Relaxed structures: ZrTiSe2S2

Biaxial strain was applied to ZrTiSe2S2 in the (100) plane. Positive strain is tensile. Indices refer to the conventional cell of the ordered crystal (P2/m). The atoms and the rest of the lattice relaxed, so that the only stress is the imposed one.

ZrTiSe2S2 (P2/m), relaxed in HSE06+D3 (VASP):
{"group": "P2/m", "cell": {"a": 6.108, "b": 3.598, "c": 6.223, "beta": 91.67}, "sites": [["S", "2n", 0.229, 0.5, 0.1871], ["Se", "2m", 0.2543, 0, 0.6598], ["Ti", "1f", 0, 0.5, 0.5], ["Zr", "1a", 0, 0, 0]]}

ZrTiSe2S2 (P2/m), relaxed in rev-vdW-DF2 (VASP):
{"group": "P2/m", "cell": {"a": 5.919, "b": 3.593, "c": 6.217, "beta": 91.27}, "sites": [["S", "2n", 0.241, 0.5, 0.1849], ["Se", "2m", 0.2672, 0, 0.6593], ["Ti", "1f", 0, 0.5, 0.5], ["Zr", "1a", 0, 0, 0]]}

ZrTiSe2S2 (P2/m), -0.75% biaxial strain in the (100) plane, relaxed in HSE06+D3 (VASP):
{"group": "P2/m", "cell": {"a": 6.129, "b": 3.572, "c": 6.174, "beta": 91.69}, "sites": [["S", "2n", 0.2303, 0.5, 0.1872], ["Se", "2m", 0.2552, 0, 0.66], ["Ti", "1f", 0, 0.5, 0.5], ["Zr", "1a", 0, 0, 0]]}

ZrTiSe2S2 (P2/m), -0.75% biaxial strain in the (100) plane, relaxed in rev-vdW-DF2 (VASP):
{"group": "P2/m", "cell": {"a": 5.945, "b": 3.565, "c": 6.17, "beta": 91.24}, "sites": [["S", "2n", 0.2422, 0.5, 0.1848], ["Se", "2m", 0.268, 0, 0.6595], ["Ti", "1f", 0, 0.5, 0.5], ["Zr", "1a", 0, 0, 0]]}

ZrTiSe2S2 (P2/m), -0.75% biaxial strain in the (100) plane, relaxed in r2SCAN+D3(BJ) (VASP):
{"group": "P2/m", "cell": {"a": 5.979, "b": 3.584, "c": 6.199, "beta": 91.39}, "sites": [["S", "2n", 0.237, 0.5, 0.1852], ["Se", "2m", 0.2619, 0, 0.6596], ["Ti", "1f", 0, 0.5, 0.5], ["Zr", "1a", 0, 0, 0]]}

ZrTiSe2S2 (P2/m), +0.75% biaxial strain in the (100) plane, relaxed in HSE06+D3 (VASP):
{"group": "P2/m", "cell": {"a": 6.087, "b": 3.626, "c": 6.267, "beta": 91.66}, "sites": [["S", "2n", 0.2277, 0.5, 0.1869], ["Se", "2m", 0.2535, 0, 0.6595], ["Ti", "1f", 0, 0.5, 0.5], ["Zr", "1a", 0, 0, 0]]}

ZrTiSe2S2 (P2/m), +0.75% biaxial strain in the (100) plane, relaxed in rev-vdW-DF2 (VASP):
{"group": "P2/m", "cell": {"a": 5.896, "b": 3.618, "c": 6.263, "beta": 91.26}, "sites": [["S", "2n", 0.2398, 0.5, 0.1847], ["Se", "2m", 0.2663, 0, 0.659], ["Ti", "1f", 0, 0.5, 0.5], ["Zr", "1a", 0, 0, 0]]}

ZrTiSe2S2 (P2/m), +0.75% biaxial strain in the (100) plane, relaxed in r2SCAN+D3(BJ) (VASP):
{"group": "P2/m", "cell": {"a": 5.937, "b": 3.638, "c": 6.292, "beta": 91.41}, "sites": [["S", "2n", 0.2344, 0.5, 0.1851], ["Se", "2m", 0.2601, 0, 0.6593], ["Ti", "1f", 0, 0.5, 0.5], ["Zr", "1a", 0, 0, 0]]}

ZrTiSe2S2 (P2/m), +1.5% biaxial strain in the (100) plane, relaxed in HSE06+D3 (VASP):
{"group": "P2/m", "cell": {"a": 6.072, "b": 3.653, "c": 6.314, "beta": 91.63}, "sites": [["S", "2n", 0.2262, 0.5, 0.1867], ["Se", "2m", 0.2523, 0, 0.6592], ["Ti", "1f", 0, 0.5, 0.5], ["Zr", "1a", 0, 0, 0]]}

ZrTiSe2S2 (P2/m), +1.5% biaxial strain in the (100) plane, relaxed in rev-vdW-DF2 (VASP):
{"group": "P2/m", "cell": {"a": 5.874, "b": 3.645, "c": 6.31, "beta": 91.26}, "sites": [["S", "2n", 0.2384, 0.5, 0.1846], ["Se", "2m", 0.2654, 0, 0.6588], ["Ti", "1f", 0, 0.5, 0.5], ["Zr", "1a", 0, 0, 0]]}

ZrTiSe2S2 (P2/m), +1.5% biaxial strain in the (100) plane, relaxed in r2SCAN+D3(BJ) (VASP):
{"group": "P2/m", "cell": {"a": 5.916, "b": 3.665, "c": 6.339, "beta": 91.42}, "sites": [["S", "2n", 0.2331, 0.5, 0.1851], ["Se", "2m", 0.2592, 0, 0.6592], ["Ti", "1f", 0, 0.5, 0.5], ["Zr", "1a", 0, 0, 0]]}

ZrTiSe2S2 (P2/m), +1.5% biaxial strain in the (100) plane, other dimensions held, relaxed in HSE06+D3 (VASP):
{"group": "P2/m", "cell": {"a": 6.107, "b": 3.653, "c": 6.314, "beta": 91.69}, "sites": [["S", "2n", 0.225, 0.5, 0.1869], ["Se", "2m", 0.2511, 0, 0.6594], ["Ti", "1f", 0, 0.5, 0.5], ["Zr", "1a", 0, 0, 0]]}

ZrTiSe2S2 (P2/m), +1.5% biaxial strain in the (100) plane, other dimensions held, relaxed in rev-vdW-DF2 (VASP):
{"group": "P2/m", "cell": {"a": 5.92, "b": 3.645, "c": 6.31, "beta": 91.26}, "sites": [["S", "2n", 0.2367, 0.5, 0.1847], ["Se", "2m", 0.2638, 0, 0.6588], ["Ti", "1f", 0, 0.5, 0.5], ["Zr", "1a", 0, 0, 0]]}

ZrTiSe2S2 (P2/m), +1.5% biaxial strain in the (100) plane, other dimensions held, relaxed in r2SCAN+D3(BJ) (VASP):
{"group": "P2/m", "cell": {"a": 5.958, "b": 3.665, "c": 6.339, "beta": 91.42}, "sites": [["S", "2n", 0.2316, 0.5, 0.1851], ["Se", "2m", 0.2577, 0, 0.6592], ["Ti", "1f", 0, 0.5, 0.5], ["Zr", "1a", 0, 0, 0]]}
